Computed properties of CuInS2 (Aem2)

CuInS2 was modelled from CuInS2 (I-42d) by rearranging the Cu and In atoms into a pattern of space group C2.

VASP relaxed the cell in r2SCAN, with PBE PAW potentials (S, Cu, In_d), a 500 eV cutoff, Gaussian smearing of 0.02 eV. That geometry also served for the hybrid HSE06 (VASP). A copy was also relaxed with PBEsol (VASP).

Computing times, on virtual CPUs of a shared Intel Xeon server
Method | k-points | One run
r2SCAN (VASP) | 4×4×4 | not given
r2SCAN (GPAW) | 4×4×4 | 4.4 min on 8 CPUs
PBEsol (VASP) | 4×4×4 | not given
r2SCANh (VASP) | 3×3×2 | not given
HSE06 (VASP) | 3×3×2 | not given
One run is the wall time to compute the 16-atom cell from scratch, at fixed geometry with those k-points, plus any analysis of its bands, orbitals and charges, which differs between methods.

The formation energy's elemental references include the S8 molecule.

The crystal is orthorhombic (Aem2). Its primitive cell in extended XYZ format, in Å:
16
Lattice="-2.7753 -2.7753 -5.5322 -2.7753 -2.7753 5.5322 -5.5444 5.5444 0" pbc="T T T"
S -1.567 -1.374 -1.387
S -6.922 -1.57 -1.387
S -6.973 1.422 1.262
S -4.283 -1.268 -4.022
S -4.176 -3.984 -1.387
S -3.981 1.371 -1.387
S -4.04 -1.51 1.511
S -6.894 1.344 -4.27
Cu -5.549 -2.777 2.681
Cu -2.774 -0.002 2.681
Cu -2.835 -2.715 0.003
Cu -5.487 -0.063 -5.529
In -8.321 -0.005 -2.679
In -2.954 -2.597 5.529
In -5.369 -0.181 -0.003
In -5.546 2.771 -2.679

Property | r2SCAN | HSE06 | PBEsol
Band gap (eV) | 0.00 | 0.53 | 0.00
Formation energy (eV/atom) | −0.614 | n/a | −0.481
Volume per atom (Å³) | 21.28 | n/a | 20.82

It has no band gap in r2SCAN.

A sample of this composition has been made, with a cell that fits I-42d (quoted by Xiong et al., 2025).

At 0 K, the machine-learned potential MACE-MPA-0 finds no imaginary vibration in a supercell of 64 atoms. In r2SCAN another ordering, of space group Fdd2, lies 35 meV/atom lower.